Hf2Te3SeCl4 (Cm)

Hf2Te3SeCl4 was derived from HfS2Cl2 (C2/m) by replacing 75% of the S by Te in an ordered pattern, then replacing S by Se.

We optimised the atoms and lattice with plane-wave HSE06+D3 in VASP, keeping the symmetry. We then ran evGW0@r2SCAN (VASP) on the result. For comparison we relaxed it with r2SCAN+D3(BJ) (VASP).

Computing times, on virtual CPUs of a shared Intel Xeon server
Method | k-points | One run
HSE06+D3 (VASP) | 3×3×2 | 5.4 min on 12 CPUs
r2SCAN+D3(BJ) (VASP) | 5×5×4 | 4.3 min on 2 CPUs
r2SCAN-L (VASP) | 5×5×4 | 5.9 min on 2 CPUs
HSEsol (VASP) | 3×3×2 | 2 min on 16 CPUs
evGW0@r2SCAN (VASP) | 2×2×2 | 11 min on 16 CPUs
One run is the wall time to compute the 10-atom cell from scratch, at fixed geometry with those k-points, plus any analysis of its bands, orbitals and charges, which differs between methods. Semilocal runs correct the energies, forces and stresses of HSE06+D3 (VASP) for a coarse k-mesh, and a single run's time leaves them out.

The evGW0@r2SCAN k-mesh misses a band edge, which was reached by a step of 0.47 eV along the r2SCAN+D3(BJ) bands. Spin-orbit coupling is left out of the properties listed below, though the crystal holds Te. HSE06+D3 (VASP): In tests on layered crystals, this functional mostly had a layer's own lattice within 1%, but put the layers 2 to 3% too far apart. The HSE06+D3 k-mesh is coarse, which can put its gap about 0.05 eV off.

Property | Method and value
Band gap (eV) | HSE06+D3 gives 1.10, evGW0@r2SCAN gives 1.47, r2SCAN+D3(BJ) gives 0.45
Formation energy (eV/atom) | r2SCAN+D3(BJ) gives −1.362
Volume per atom (Å³) | HSE06+D3 gives 28.09, r2SCAN+D3(BJ) gives 27.64
Harmonic-mean electron mass (m_e) | r2SCAN+D3(BJ) gives 0.318

In HSE06+D3 the gap is indirect. Rev-vdW-DF2 in the program VASP disagrees on the band gap, giving 0.06 eV.

At 0 K, the machine-learned potential SevenNet-l3i5+D3(BJ) finds almost no stiffness against one strain.

data_Hf2Te3SeCl4
_symmetry_space_group_name_H-M 'Cm'
_symmetry_Int_Tables_number 8
_cell_length_a 6.522
_cell_length_b 12.499
_cell_length_c 7.466
_cell_angle_alpha 90
_cell_angle_beta 112.61
_cell_angle_gamma 90
loop_
_atom_site_label
_atom_site_fract_x
_atom_site_fract_y
_atom_site_fract_z
Te1 0.8654 0 0.6548
Te2 0.1446 0 0.3442
Te3 0.6294 0 0.88
Se1 0.3341 0 0.1082
Cl1 0.2861 0.2773 0.2143
Cl2 0.2239 0.2198 0.791
Hf1 0.0033 0.1471 0.0011